Relaxed structures: AgAlSe2

In AgAlSe2, one Al atom in 8 was replaced by Si or Cd. All runs used one cell of 32 atoms, in which the atoms and the lattice relaxed.

AgAlSe2 (P42/m), relaxed in r2SCAN+rVV10:
{"group": "P4_2/m", "cell": {"a": 6.093, "c": 6.073}, "sites": [["Ag", "2c", 0, 0.5, 0], ["Al", "2e", 0, 0, 0.25], ["Se", "4j", 0.177, 0.2522, 0.5]]}

Si substituting for Al in AgAlSe2 (P42/m), 1 in 8, spin-polarized, relaxed in r2SCAN:
{"group": "I-4", "cell": {"a": 12.486, "c": 12.285}, "sites": [["Ag", "8g", 0.0027, 0.7525, 0.6304], ["Ag", "8g", 0.003, 0.2481, 0.1271], ["Al", "2b", 0, 0, 0.5], ["Al", "2c", 0, 0.5, 0.25], ["Al", "2d", 0, 0.5, 0.75], ["Al", "4e", 0, 0, 0.2533], ["Al", "4f", 0, 0.5, 0.5001], ["Se", "8g", 0.0872, 0.8775, 0.8705], ["Se", "8g", 0.0888, 0.879, 0.3761], ["Se", "8g", 0.0895, 0.3803, 0.875], ["Se", "8g", 0.0917, 0.382, 0.375], ["Si", "2a", 0, 0, 0]]}

Si substituting for Al in AgAlSe2 (P42/m), 1 in 8, spin-polarized, relaxed in PBEsol:
{"group": "I-4", "cell": {"a": 12.083, "c": 12.243}, "sites": [["Ag", "8g", 0.0023, 0.2482, 0.129], ["Ag", "8g", 0.0043, 0.7534, 0.6341], ["Al", "2b", 0, 0, 0.5], ["Al", "2c", 0, 0.5, 0.25], ["Al", "2d", 0, 0.5, 0.75], ["Al", "4e", 0, 0, 0.253], ["Al", "4f", 0, 0.5, 0.5], ["Se", "8g", 0.0874, 0.871, 0.8717], ["Se", "8g", 0.0895, 0.8722, 0.3758], ["Se", "8g", 0.0896, 0.3729, 0.875], ["Se", "8g", 0.0918, 0.3745, 0.3749], ["Si", "2a", 0, 0, 0]]}

Si substituting for Al in AgAlSe2 (P42/m), 1 in 8, spin-polarized, relaxed in r2SCAN+rVV10:
{"group": "I-4", "cell": {"a": 12.159, "c": 12.186}, "sites": [["Ag", "8g", 0.0022, 0.2482, 0.1269], ["Ag", "8g", 0.0028, 0.7526, 0.631], ["Al", "2b", 0, 0, 0.5], ["Al", "2c", 0, 0.5, 0.25], ["Al", "2d", 0, 0.5, 0.75], ["Al", "4e", 0, 0, 0.2532], ["Al", "4f", 0, 0.5, 0.5], ["Se", "8g", 0.0865, 0.8714, 0.8709], ["Se", "8g", 0.0879, 0.8726, 0.3761], ["Se", "8g", 0.0885, 0.3738, 0.8751], ["Se", "8g", 0.0904, 0.3751, 0.375], ["Si", "2a", 0, 0, 0]]}

Cd substituting for Al in AgAlSe2 (P42/m), 1 in 8, relaxed in r2SCAN:
{"group": "I-4", "cell": {"a": 12.429, "c": 12.293}, "sites": [["Ag", "8g", 0.0028, 0.7545, 0.6354], ["Ag", "8g", 0.0104, 0.2485, 0.1356], ["Al", "2b", 0, 0, 0.5], ["Al", "2c", 0, 0.5, 0.25], ["Al", "2d", 0, 0.5, 0.75], ["Al", "4e", 0, 0, 0.2556], ["Al", "4f", 0, 0.5, 0.5003], ["Cd", "2a", 0, 0, 0], ["Se", "8g", 0.0884, 0.8757, 0.3795], ["Se", "8g", 0.0896, 0.8678, 0.8531], ["Se", "8g", 0.0905, 0.3801, 0.8748], ["Se", "8g", 0.0945, 0.3834, 0.3755]]}

Cd substituting for Al in AgAlSe2 (P42/m), 1 in 8, relaxed in PBEsol:
{"group": "I-4", "cell": {"a": 12.04, "c": 12.203}, "sites": [["Ag", "8g", 0.0047, 0.7556, 0.6422], ["Ag", "8g", 0.01, 0.2504, 0.1416], ["Al", "2b", 0, 0, 0.5], ["Al", "2c", 0, 0.5, 0.25], ["Al", "2d", 0, 0.5, 0.75], ["Al", "4e", 0, 0, 0.2547], ["Al", "4f", 0, 0.5, 0.5004], ["Cd", "2a", 0, 0, 0], ["Se", "8g", 0.0892, 0.8691, 0.379], ["Se", "8g", 0.0909, 0.3725, 0.8748], ["Se", "8g", 0.091, 0.8613, 0.8545], ["Se", "8g", 0.0943, 0.3753, 0.3755]]}

Cd substituting for Al in AgAlSe2 (P42/m), 1 in 8, relaxed in r2SCAN+rVV10:
{"group": "I-4", "cell": {"a": 12.114, "c": 12.161}, "sites": [["Ag", "8g", 0.0033, 0.754, 0.6351], ["Ag", "8g", 0.0084, 0.249, 0.133], ["Al", "2b", 0, 0, 0.5], ["Al", "2c", 0, 0.5, 0.25], ["Al", "2d", 0, 0.5, 0.75], ["Al", "4e", 0, 0, 0.2546], ["Al", "4f", 0, 0.5, 0.5003], ["Cd", "2a", 0, 0, 0], ["Se", "8g", 0.0881, 0.8698, 0.3791], ["Se", "8g", 0.0891, 0.373, 0.875], ["Se", "8g", 0.0907, 0.8619, 0.8539], ["Se", "8g", 0.0926, 0.3757, 0.3757]]}
